Relaxed structures: Ge3Si3N8

One point defect at a time was put into Ge3Si3N8: Ge-on-Si antisite; Si-on-Ge antisite. The perfect cell has 28 atoms. Its lattice was held, and the atoms relaxed.

A neutral Ge-on-Si antisite in Ge3Si3N8 (P-6), 28-atom cell, relaxed in PBEsol (GPAW):
28
Lattice="0 0 -6.0127 3.9322 -6.8108 0 -3.9322 -6.8108 0" pbc="T T T"
Ge -0.275 -10.89 -4.496
N -0.001 -9.079 -4.505
Ge 1.704 -8.396 -4.507
Ge -1.453 -7.964 -4.498
N 1.362 -6.561 -4.511
N 1.066 -2.36 -4.5
N -2.457 -4.669 -4.44
N -1.157 -11.475 -3.006
N 2.659 -8.829 -3.006
N -1.519 -6.906 -3.006
Si 1.343 -5.644 -3.006
Si -1.631 -5.172 -3.006
N -0.011 -4.55 -3.006
Si 0.265 -2.829 -3.006
N -2.457 -4.669 -1.572
Ge -0.275 -10.89 -1.517
N -0.001 -9.079 -1.508
Ge 1.704 -8.396 -1.506
Ge -1.453 -7.964 -1.515
N 1.362 -6.561 -1.502
N 1.066 -2.36 -1.513
N -1.074 -11.525 0
N 2.644 -8.866 0
N -1.553 -6.97 0
Si 1.394 -5.645 0
Ge -1.63 -5.143 0
N 0.089 -4.512 0
Si 0.289 -2.797 0
